Relaxed structures: Mg4SSe2Te

In Mg4SSe2Te at 2 GPa, every Mg atom was replaced by Mn, Cd or Hg. Each began in the structure of Mg4SSe2Te, and the atoms and the lattice relaxed at 2 GPa within its symmetry.

Mg4SSe2Te (Pmm2), at 2 GPa, relaxed in LDA (SIESTA):
{"group": "Pmm2", "cell": {"a": 4.184, "b": 8.405, "c": 5.803}, "sites": [["Mg", "1c", 0.5, 0, 0.4572], ["Mg", "1d", 0.5, 0.5, 0.5304], ["Mg", "2g", 0, 0.2735, 0.0042], ["S", "1b", 0, 0.5, 0.7475], ["Se", "2h", 0.5, 0.2665, 0.2514], ["Te", "1a", 0, 0, 0.7536]]}

Cd4SSe2Te (Pmm2), at 2 GPa, relaxed in LDA (SIESTA):
{"group": "Pmm2", "cell": {"a": 4.249, "b": 8.514, "c": 5.963}, "sites": [["Cd", "1c", 0.5, 0, 0.4643], ["Cd", "1d", 0.5, 0.5, 0.5289], ["Cd", "2g", 0, 0.27, 0.0022], ["S", "1b", 0, 0.5, 0.7477], ["Se", "2h", 0.5, 0.2645, 0.2511], ["Te", "1a", 0, 0, 0.7524]]}

Hg4SSe2Te (Pmm2), at 2 GPa, relaxed in LDA (SIESTA):
{"group": "Pmm2", "cell": {"a": 4.282, "b": 8.582, "c": 6.04}, "sites": [["Hg", "1c", 0.5, 0, 0.4575], ["Hg", "1d", 0.5, 0.5, 0.5375], ["Hg", "2g", 0, 0.2658, 0.0013], ["S", "1b", 0, 0.5, 0.7518], ["Se", "2h", 0.5, 0.2665, 0.2517], ["Te", "1a", 0, 0, 0.7473]]}
